Relaxed structures: BaCaAs2

In BaCaAs2, one As atom in 16 was replaced by Si or Ge. All runs used one cell of 32 atoms, in which the atoms and the lattice relaxed.

BaCaAs2 (P-6m2), relaxed in r2SCAN-L (VASP):
{"group": "P-6m2", "cell": {"a": 4.752, "c": 6.397}, "sites": [["As", "2g", 0, 0, 0.3015], ["Ba", "1e", "2/3", "1/3", 0], ["Ca", "1d", "1/3", "2/3", 0.5]]}

Si substituting for As in BaCaAs2 (P-6m2), 1 in 16, spin-polarized, relaxed in r2SCAN (VASP):
{"group": "P3m1", "cell": {"a": 9.552, "c": 12.852}, "sites": [["As", "1a", 0, 0, 0.3434], ["As", "1a", 0, 0, 0.6515], ["As", "1a", 0, 0, 0.8484], ["As", "3d", 0.0002, 0.5001, 0.6509], ["As", "3d", 0.0006, 0.5003, 0.3494], ["As", "3d", 0.0007, 0.5004, 0.1519], ["As", "3d", 0.5001, 0.0002, 0.8481], ["Ba", "1c", "2/3", "1/3", 0.5017], ["Ba", "1c", "2/3", "1/3", 0.999], ["Ba", "3d", 0.166, 0.3319, 0.5004], ["Ba", "3d", "1/6", 0.3333, 0.9989], ["Ca", "1b", "1/3", "2/3", 0.2502], ["Ca", "1b", "1/3", "2/3", 0.7496], ["Ca", "3d", 0.3328, 0.1664, 0.7499], ["Ca", "3d", 0.3409, 0.1705, 0.2504], ["Si", "1a", 0, 0, 0.1567]]}

Si substituting for As in BaCaAs2 (P-6m2), 1 in 16, spin-polarized, relaxed in PBEsol (Quantum ESPRESSO):
{"group": "P3m1", "cell": {"a": 9.454, "c": 12.651}, "sites": [["As", "1a", 0, 0, 0.3446], ["As", "1a", 0, 0, 0.6504], ["As", "1a", 0, 0, 0.8505], ["As", "3d", 0.0002, 0.5001, 0.6492], ["As", "3d", 0.0005, 0.5003, 0.3511], ["As", "3d", 0.0008, 0.5004, 0.1504], ["As", "3d", 0.5001, 0.0001, 0.8496], ["Ba", "1c", "2/3", "1/3", 0.5016], ["Ba", "1c", "2/3", "1/3", 0.9991], ["Ba", "3d", 0.1658, 0.3317, 0.5003], ["Ba", "3d", 0.1668, 0.3335, 0.9989], ["Ca", "1b", "1/3", "2/3", 0.2504], ["Ca", "1b", "1/3", "2/3", 0.7495], ["Ca", "3d", 0.3327, 0.1664, 0.75], ["Ca", "3d", 0.341, 0.1705, 0.2504], ["Si", "1a", 0, 0, 0.1544]]}

Ge substituting for As in BaCaAs2 (P-6m2), 1 in 16, spin-polarized, relaxed in r2SCAN (VASP):
{"group": "P3m1", "cell": {"a": 9.553, "c": 12.862}, "sites": [["As", "1a", 0, 0, 0.3458], ["As", "1a", 0, 0, 0.652], ["As", "1a", 0, 0, 0.8489], ["As", "3d", 0.0006, 0.5003, 0.3494], ["As", "3d", 0.0007, 0.5003, 0.1522], ["As", "3d", 0.5, 0, 0.6509], ["As", "3d", 0.5001, 0.0002, 0.8478], ["Ba", "1c", "2/3", "1/3", 0.5016], ["Ba", "1c", "2/3", "1/3", 0.9994], ["Ba", "3d", 0.1659, 0.3318, 0.5005], ["Ba", "3d", 0.1674, 0.3349, 0.9983], ["Ca", "1b", "1/3", "2/3", 0.2504], ["Ca", "1b", "1/3", "2/3", 0.7491], ["Ca", "3d", 0.3327, 0.1663, 0.75], ["Ca", "3d", 0.3402, 0.1701, 0.251], ["Ge", "1a", 0, 0, 0.1527]]}

Ge substituting for As in BaCaAs2 (P-6m2), 1 in 16, spin-polarized, relaxed in PBEsol (Quantum ESPRESSO):
{"group": "P3m1", "cell": {"a": 9.456, "c": 12.663}, "sites": [["As", "1a", 0, 0, 0.347], ["As", "1a", 0, 0, 0.6507], ["As", "1a", 0, 0, 0.8508], ["As", "3d", 0, 0.5, 0.6492], ["As", "3d", 0.0006, 0.5003, 0.3512], ["As", "3d", 0.0008, 0.5004, 0.1507], ["As", "3d", 0.5001, 0.0002, 0.8493], ["Ba", "1c", "2/3", "1/3", 0.5016], ["Ba", "1c", "2/3", "1/3", 0.9995], ["Ba", "3d", 0.1659, 0.3318, 0.5005], ["Ba", "3d", 0.1676, 0.3351, 0.9982], ["Ca", "1b", "1/3", "2/3", 0.2505], ["Ca", "1b", "1/3", "2/3", 0.749], ["Ca", "3d", 0.3325, 0.1663, 0.75], ["Ca", "3d", 0.3405, 0.1702, 0.2511], ["Ge", "1a", 0, 0, 0.1505]]}
